Trigonal Rb2CdSnCl6 from first principles

The starting structure is a calculated one from the Alexandria database (agm004928374).

How was it computed?
HSE06: hybrid DFT (our DFT code), gave the structure
r2SCAN: meta-GGA DFT (our DFT code), relaxed for itself
HISS+SOC: hybrid DFT (our DFT code), relaxed for itself
PET-OMAD-S: machine-learned potential, relaxed for itself

Computing times, on virtual CPUs of a shared AMD EPYC server
Method | k-points | One run
HSE06 (our DFT code) | 4×4×4 | 69 s on 2 CPUs
r2SCAN (our DFT code) | 4×4×4 | 35 s on 1 CPU
SCAN (GPAW) | 4×4×4 | not given
TASK (VASP) | 4×4×4 | not given
HISS+SOC (our DFT code) | 2×2×2 | 2.2 min on 2 CPUs
PET-OMAD-S | n/a | under 1 s on 1 CPU
One run is the wall time to compute the 10-atom cell from scratch, at fixed geometry with those k-points, plus any analysis of its bands, orbitals and charges, which differs between methods. Semilocal runs correct the energies, forces and stresses of HISS+SOC (our DFT code) for a coarse k-mesh, and a single run's time leaves them out.

HISS is a doubly range-separated hybrid on PBE, with exact exchange only at middle range.

Where are the atoms?
Trigonal, R-3 (No. 148, hexagonal axes), with a = 7.660 Å, c = 18.260 Å
Cl 18f (0.0945, 0.3195, 0.0821)
Rb 6c (0, 0, 0.2443)
Cd 3a (0, 0, 0)
Sn 3b (0, 0, 1/2)

Cd has 6 Cl at 2.64 Å; Sn has 6 Cl at 2.82 Å.

What does the calculation predict?
Property | HSE06 | r2SCAN | HISS+SOC | PET-OMAD-S
Band gap (eV) | 2.98 | 2.45 | 3.36 | n/a
Formation energy (eV/atom) | −1.536 | −1.675 | n/a | −1.467
Volume per atom (Å³) | 30.93 | 30.42 | 30.44 | 29.60
Harmonic-mean electron mass (m_e) | n/a | 0.392 | 0.400 | n/a
Harmonic-mean hole mass (m_e) | n/a | 0.76 | 0.71 | n/a

In HSE06 the gap is indirect.

What is known of its stability?
At 0 K, HSE06 finds a vibration that is very soft or unstable.